Relaxed structures: TiWN2

In TiWN2, one W atom in 9 was replaced by Mn or Bi. All runs used one cell of 36 atoms, in which the atoms and the lattice relaxed.

Mn substituting for W in TiWN2 (P-6m2), 1 in 9, spin-polarized, relaxed in PBEsol (Quantum ESPRESSO):
{"group": "R3m", "cell": {"a": 8.515, "c": 16.599}, "sites": [["Mn", "3a", 0, 0, 0.8324], ["N", "9b", 0.2195, 0.439, 0.5833], ["N", "9b", 0.2197, 0.4395, 0.4166], ["N", "9b", 0.2219, 0.111, 0.0855], ["N", "9b", 0.2221, 0.4441, 0.0861], ["N", "9b", 0.2222, 0.1111, 0.2477], ["N", "9b", 0.2222, 0.4444, 0.2477], ["Ti", "3a", 0, 0, 0.3332], ["Ti", "3a", 0, 0, 0.6703], ["Ti", "3a", 0, 0, 0.9962], ["Ti", "18c", 0.0001, 0.3329, 0.6667], ["W", "3a", 0, 0, 0.1662], ["W", "3a", 0, 0, 0.5005], ["W", "18c", 0.0031, 0.3356, 0.5001]]}

Bi substituting for W in TiWN2 (P-6m2), 1 in 9, relaxed in PBEsol (Quantum ESPRESSO):
{"group": "R3m", "cell": {"a": 8.648, "c": 16.723}, "sites": [["Bi", "3a", 0, 0, 0.8338], ["N", "9b", 0.2099, 0.4199, 0.5886], ["N", "9b", 0.2106, 0.4213, 0.4114], ["N", "9b", 0.22, 0.11, 0.0864], ["N", "9b", 0.2207, 0.1103, 0.2473], ["N", "9b", 0.2208, 0.1104, 0.4188], ["N", "9b", 0.221, 0.1105, 0.5808], ["Ti", "3a", 0, 0, 0.0012], ["Ti", "3a", 0, 0, 0.3328], ["Ti", "3a", 0, 0, 0.6662], ["Ti", "18c", 0.0006, 0.3319, 0.3332], ["W", "3a", 0, 0, 0.1668], ["W", "3a", 0, 0, 0.4999], ["W", "18c", 0.0052, 0.3341, 0.1666]]}
